Crystal record: In5GaN6 (C222)

This crystal was built from In5GaSb6 (C222; itself made from InSb by substitution) by replacing Sb by N.

How was it computed?
r2SCAN: meta-GGA DFT (our DFT code), gave the structure
HSE06: hybrid DFT (VASP), at the r2SCAN geometry

Computing times, on virtual CPUs of a shared AMD EPYC server
Method | k-points | One run
r2SCAN (our DFT code) | 5×5×5 | 58 s on 1 CPU
r2SCAN+D3(BJ) (our DFT code) | 5×5×5 | 28 s on 1 CPU
PBE0 (VASP) | 3×3×3 | not given
HSE06 (VASP) | 3×3×3 | not given
One run is the wall time to compute the 12-atom cell from scratch, at fixed geometry with those k-points, plus any analysis of its bands, orbitals and charges, which differs between methods.

For the thermal conductivity, force constants were fitted to randomly displaced supercells, with k-meshes of their own, for the phonons' Boltzmann equation with three-phonon, four-phonon and isotope scattering. The crystal is perfect, ordered and at its 0 K volume, and conduction and scattering by electrons are left out. With r2SCAN or PBEsol, half of about 90 measured crystals came within a fifth and nine in ten within a factor of 2, not counting the softest and most anharmonic, for which no value is given. Where a gap was too narrow for Born charges, long-range dipole forces are left out, which in tests changed a value by up to about 10%. A random alloy can conduct several times less than an ordered one, and tens of times less if its masses differ widely. A learned potential lacks long-range dipole forces, and is typically 10 to 25% from DFT.

Where are the atoms?
data_In5GaN6
_symmetry_space_group_name_H-M 'C222'
_symmetry_Int_Tables_number 21
_cell_length_a 4.915
_cell_length_b 14.724
_cell_length_c 4.915
_cell_angle_alpha 90
_cell_angle_beta 90
_cell_angle_gamma 90
loop_
_atom_site_label
_atom_site_fract_x
_atom_site_fract_y
_atom_site_fract_z
Ga1 0 0.5 0
In1 0 0.164 0
In2 0 0.3375 0.5
In3 0 0 0.5
N1 0.2661 0.0765 0.2324
N2 0.25 0.25 0.7457

What does the calculation predict?
Band gap (eV): r2SCAN gives 0.11, HSE06 gives 0.79
Formation energy (eV/atom): r2SCAN gives −0.159
Volume per atom (Å³): r2SCAN gives 14.82
Mean lattice thermal conductivity at 300 K (W/(m K)): r2SCAN gives 62.3

The r2SCAN gap is so narrow that the bands may be crossed or inverted. PBE0 typically makes a semiconductor's gap 0.5 eV too wide. The hybrid PBE0 in the program VASP disagrees on the band gap, giving 1.34 eV.

What is known of its stability?
At 0 K, r2SCAN finds no imaginary vibration at the zone centre.